Relaxed structures: Ni2AuIn2

Films of Ni2AuIn2 with (11-20) faces were cut to different thicknesses. Each has the bulk's composition, and bare surfaces. Indices refer to the conventional cell of the ordered crystal (P3m1). The in-plane lattice was held at the bulk's, and all atoms relaxed.

The (11-20) surface of Ni2AuIn2 (P3m1), 4.3 Å film, relaxed in PBEsol:
10
Lattice="5.2236 0 0 0 7.4153 0 0 0 15.1407" pbc="T T F"
In 0.273 3.641 6.141
In 3.24 6.307 6.514
Au 1.845 1.179 6.689
Ni 0.562 6.257 6.659
Ni 4.528 1.154 6.858
Ni 4.528 4.862 8.283
Ni 0.562 2.549 8.482
Au 1.845 4.886 8.452
In 3.24 2.599 8.627
In 0.273 7.349 8.999

The (11-20) surface of Ni2AuIn2 (P3m1), 6.4 Å film, relaxed in PBEsol:
15
Lattice="5.2236 0 0 0 7.4153 0 0 0 17.2814" pbc="T T F"
In 0.28 3.675 6.346
Ni 0.609 6.206 6.502
In 3.251 6.219 6.515
Au 1.853 1.191 6.632
Ni 4.481 1.224 6.666
Ni 0.596 2.501 8.641
In 3.259 2.557 8.641
Au 1.863 4.948 8.641
Ni 4.506 4.914 8.641
In 0.17 7.373 8.641
Au 1.853 1.191 10.65
Ni 4.481 1.224 10.615
Ni 0.609 6.206 10.779
In 3.251 6.219 10.766
In 0.28 3.675 10.935

The (11-20) surface of Ni2AuIn2 (P3m1), 8.6 Å film, relaxed in PBEsol:
20
Lattice="5.2236 0 0 0 7.4153 0 0 0 19.4221" pbc="T T F"
In 0.228 3.704 6.25
In 3.242 6.24 6.514
Au 1.877 1.187 6.612
Ni 0.579 6.251 6.565
Ni 4.517 1.192 6.724
Ni 0.602 2.487 8.457
Ni 4.496 4.924 8.516
Au 1.868 4.926 8.583
In 3.249 2.486 8.717
In 0.236 7.388 8.792
In 0.236 3.681 10.63
In 3.249 6.194 10.705
Au 1.868 1.218 10.839
Ni 4.496 1.216 10.906
Ni 0.602 6.195 10.965
Ni 4.517 4.899 12.698
Au 1.877 4.894 12.81
Ni 0.579 2.543 12.857
In 3.242 2.532 12.908
In 0.228 7.411 13.172
